Relaxed structures: MgZrRh

Films of MgZrRh with (100) faces were cut to different thicknesses. Each has the bulk's composition, and bare surfaces. The in-plane lattice was held at the bulk's, and all atoms relaxed.

MgZrRh (P4/nmm), relaxed in PBEsol:
{"group": "P4/nmm", "origin": 2, "cell": {"a": 3.257, "c": 10.106}, "sites": [["Mg", "2c", 0.25, 0.25, 0.9018], ["Rh", "2c", 0.25, 0.25, 0.2547], ["Zr", "2c", 0.25, 0.25, 0.6013]]}

MgZrRh (P4/nmm), relaxed in r2SCAN+D3(BJ)-ATM:
{"group": "P4/nmm", "origin": 2, "cell": {"a": 3.265, "c": 10.095}, "sites": [["Mg", "2c", 0.25, 0.25, 0.905], ["Rh", "2c", 0.25, 0.25, 0.2488], ["Zr", "2c", 0.25, 0.25, 0.6034]]}

The (100) surface of MgZrRh (P4/nmm), 6.5 Å film, relaxed in r2SCAN:
12
Lattice="3.2745 0 0 0 10.1877 0 0 0 17.8704" pbc="T T F"
Zr 1.637 5.472 5.834
Mg 1.637 1.983 6.54
Rh 1.637 7.722 6.788
Rh 0 4.053 7.21
Mg 0 9.75 7.626
Zr 0 6.542 8.496
Zr 1.637 3.646 9.375
Mg 1.637 0.437 10.245
Rh 1.637 6.134 10.66
Rh 0 2.466 11.082
Mg 0 8.205 11.33
Zr 0 4.716 12.037

The (100) surface of MgZrRh (P4/nmm), 6.5 Å film, relaxed in PBEsol:
12
Lattice="3.2565 0 0 0 10.1084 0 0 0 17.8704" pbc="T T F"
Zr 1.628 5.375 5.832
Mg 1.628 1.922 6.641
Rh 1.628 7.623 6.746
Rh 0 4.005 7.252
Mg 0 9.61 7.67
Zr 0 6.466 8.456
Zr 1.628 3.643 9.415
Mg 1.628 0.499 10.201
Rh 1.628 6.104 10.618
Rh 0 2.486 11.124
Mg 0 8.186 11.23
Zr 0 4.733 12.039

The (100) surface of MgZrRh (P4/nmm), 9.7 Å film, relaxed in r2SCAN:
18
Lattice="3.2745 0 0 0 10.1877 0 0 0 21.1174" pbc="T T F"
Mg 1.637 1.191 6.394
Rh 1.637 6.936 6.377
Zr 1.637 4.397 6.538
Mg 0 9.04 7.66
Rh 0 2.727 7.857
Zr 0 6.238 8.345
Mg 1.637 0.809 9.545
Zr 1.637 3.936 9.726
Rh 1.637 8.006 9.797
Rh 0 2.182 11.32
Zr 0 6.252 11.391
Mg 0 9.379 11.572
Zr 1.637 3.949 12.773
Rh 1.637 7.461 13.261
Mg 1.637 1.147 13.457
Zr 0 5.79 14.579
Rh 0 3.252 14.74
Mg 0 8.997 14.724

The (100) surface of MgZrRh (P4/nmm), 9.7 Å film, relaxed in PBEsol:
18
Lattice="3.2565 0 0 0 10.1084 0 0 0 21.1174" pbc="T T F"
Mg 1.628 1.166 6.407
Rh 1.628 6.893 6.408
Zr 1.628 4.349 6.544
Mg 0 8.95 7.691
Rh 0 2.714 7.892
Zr 0 6.152 8.336
Mg 1.628 0.818 9.559
Zr 1.628 3.919 9.734
Rh 1.628 7.87 9.807
Rh 0 2.238 11.311
Zr 0 6.189 11.384
Mg 0 9.291 11.558
Zr 1.628 3.957 12.782
Rh 1.628 7.394 13.225
Mg 1.628 1.159 13.426
Zr 0 5.759 14.573
Rh 0 3.216 14.709
Mg 0 8.942 14.711

The (100) surface of MgZrRh (P4/nmm), 9.7 Å film, relaxed in r2SCAN+D3(BJ)-ATM:
18
Lattice="3.2651 0 0 0 10.096 0 0 0 21.1174" pbc="T T F"
Mg 1.633 1.16 6.377
Rh 1.633 6.898 6.384
Zr 1.633 4.352 6.541
Mg 0 8.977 7.678
Rh 0 2.668 7.866
Zr 0 6.179 8.342
Mg 1.633 0.791 9.545
Zr 1.633 3.899 9.728
Rh 1.633 7.936 9.805
Rh 0 2.16 11.313
Zr 0 6.197 11.389
Mg 0 9.305 11.572
Zr 1.633 3.917 12.775
Rh 1.633 7.428 13.252
Mg 1.633 1.119 13.439
Zr 0 5.744 14.577
Rh 0 3.198 14.733
Mg 0 8.936 14.74

The (100) surface of MgZrRh (P4/nmm), 13.0 Å film, relaxed in r2SCAN:
24
Lattice="3.2745 0 0 0 10.1877 0 0 0 24.3643" pbc="T T F"
Rh 1.637 6.927 6.329
Mg 1.637 1.169 6.445
Zr 1.637 4.358 6.486
Mg 0 9.037 7.751
Rh 0 2.752 7.889
Zr 0 6.178 8.252
Mg 1.637 0.928 9.567
Zr 1.637 4.034 9.75
Rh 1.637 7.803 9.744
Rh 0 2.407 11.281
Zr 0 6.207 11.422
Mg 0 9.275 11.355
Zr 1.637 3.98 12.942
Mg 1.637 0.913 13.009
Rh 1.637 7.781 13.083
Rh 0 2.385 14.621
Zr 0 6.154 14.615
Mg 0 9.259 14.797
Zr 1.637 4.01 16.112
Rh 1.637 7.435 16.476
Mg 1.637 1.151 16.613
Zr 0 5.83 17.878
Mg 0 9.018 17.919
Rh 0 3.261 18.036

The (100) surface of MgZrRh (P4/nmm), 13.0 Å film, relaxed in PBEsol:
24
Lattice="3.2565 0 0 0 10.1084 0 0 0 24.3643" pbc="T T F"
Rh 1.628 6.903 6.382
Mg 1.628 1.146 6.47
Zr 1.628 4.321 6.493
Mg 0 8.944 7.786
Rh 0 2.758 7.926
Zr 0 6.091 8.254
Mg 1.628 0.944 9.589
Zr 1.628 4.019 9.757
Rh 1.628 7.659 9.763
Rh 0 2.451 11.292
Zr 0 6.135 11.42
Mg 0 9.179 11.357
Zr 1.628 3.973 12.945
Mg 1.628 0.929 13.007
Rh 1.628 7.657 13.073
Rh 0 2.449 14.601
Zr 0 6.089 14.608
Mg 0 9.164 14.776
Zr 1.628 4.018 16.11
Rh 1.628 7.351 16.439
Mg 1.628 1.164 16.579
Zr 0 5.788 17.872
Mg 0 8.962 17.894
Rh 0 3.205 17.982

The (100) surface of MgZrRh (P4/nmm), 13.0 Å film, relaxed in r2SCAN+D3(BJ)-ATM:
24
Lattice="3.2651 0 0 0 10.096 0 0 0 24.3643" pbc="T T F"
Mg 1.633 1.144 6.424
Rh 1.633 6.898 6.352
Zr 1.633 4.321 6.497
Mg 0 8.974 7.757
Rh 0 2.697 7.897
Zr 0 6.124 8.266
Mg 1.633 0.898 9.557
Rh 1.633 7.755 9.747
Zr 1.633 3.983 9.758
Rh 0 2.357 11.285
Zr 0 6.154 11.424
Mg 0 9.213 11.351
Zr 1.633 3.942 12.941
Mg 1.633 0.883 13.013
Rh 1.633 7.739 13.08
Rh 0 2.341 14.617
Zr 0 6.112 14.606
Mg 0 9.198 14.807
Zr 1.633 3.972 16.098
Rh 1.633 7.399 16.468
Mg 1.633 1.122 16.607
Zr 0 5.775 17.867
Mg 0 8.952 17.941
Rh 0 3.198 18.012

The (100) surface of MgZrRh (P4/nmm), 16.2 Å film, relaxed in r2SCAN:
30
Lattice="3.2745 0 0 0 10.1877 0 0 0 27.6112" pbc="T T F"
Rh 1.637 6.928 6.307
Mg 1.637 1.16 6.442
Zr 1.637 4.35 6.455
Mg 0 9.045 7.777
Rh 0 2.751 7.876
Zr 0 6.172 8.218
Mg 1.637 0.943 9.588
Zr 1.637 4.034 9.724
Rh 1.637 7.775 9.736
Rh 0 2.481 11.295
Mg 0 9.254 11.348
Zr 0 6.175 11.39
Mg 1.637 0.974 12.974
Zr 1.637 4.032 12.974
Rh 1.637 7.686 13.018
Rh 0 2.501 14.593
Zr 0 6.155 14.637
Mg 0 9.213 14.638
Zr 1.637 4.013 16.221
Mg 1.637 0.933 16.263
Rh 1.637 7.706 16.316
Rh 0 2.413 17.875
Zr 0 6.154 17.888
Mg 0 9.244 18.023
Zr 1.637 4.015 19.394
Rh 1.637 7.437 19.736
Mg 1.637 1.143 19.835
Zr 0 5.838 21.156
Mg 0 9.028 21.17
Rh 0 3.259 21.304

The (100) surface of MgZrRh (P4/nmm), 16.2 Å film, relaxed in PBEsol:
30
Lattice="3.2565 0 0 0 10.1084 0 0 0 27.6112" pbc="T T F"
Rh 1.628 6.916 6.384
Mg 1.628 1.138 6.475
Zr 1.628 4.318 6.474
Mg 0 8.95 7.821
Rh 0 2.76 7.92
Zr 0 6.081 8.236
Mg 1.628 0.96 9.613
Zr 1.628 4.017 9.744
Rh 1.628 7.632 9.761
Rh 0 2.513 11.315
Zr 0 6.101 11.401
Mg 0 9.158 11.351
Mg 1.628 0.979 12.977
Zr 1.628 4.016 12.985
Rh 1.628 7.582 13.016
Rh 0 2.526 14.595
Zr 0 6.092 14.627
Mg 0 9.129 14.634
Zr 1.628 4.007 16.21
Mg 1.628 0.95 16.26
Rh 1.628 7.596 16.296
Rh 0 2.476 17.85
Zr 0 6.091 17.867
Mg 0 9.148 17.999
Zr 1.628 4.028 19.375
Rh 1.628 7.349 19.692
Mg 1.628 1.159 19.791
Zr 0 5.791 21.137
Mg 0 8.971 21.137
Rh 0 3.192 21.228

The (100) surface of MgZrRh (P4/nmm), 16.2 Å film, relaxed in r2SCAN+D3(BJ)-ATM:
30
Lattice="3.2651 0 0 0 10.096 0 0 0 27.6112" pbc="T T F"
Rh 1.633 6.903 6.337
Mg 1.633 1.133 6.424
Zr 1.633 4.314 6.471
Mg 0 8.982 7.789
Rh 0 2.696 7.887
Zr 0 6.119 8.237
Mg 1.633 0.912 9.583
Zr 1.633 3.984 9.736
Rh 1.633 7.727 9.745
Rh 0 2.431 11.301
Zr 0 6.118 11.396
Mg 0 9.191 11.351
Mg 1.633 0.947 12.978
Zr 1.633 3.991 12.978
Rh 1.633 7.639 13.016
Rh 0 2.457 14.595
Zr 0 6.105 14.633
Mg 0 9.149 14.633
Zr 1.633 3.978 16.216
Mg 1.633 0.905 16.26
Rh 1.633 7.665 16.31
Rh 0 2.369 17.867
Zr 0 6.112 17.876
Mg 0 9.184 18.028
Zr 1.633 3.977 19.374
Rh 1.633 7.4 19.725
Mg 1.633 1.114 19.822
Zr 0 5.782 21.14
Mg 0 8.963 21.187
Rh 0 3.193 21.274
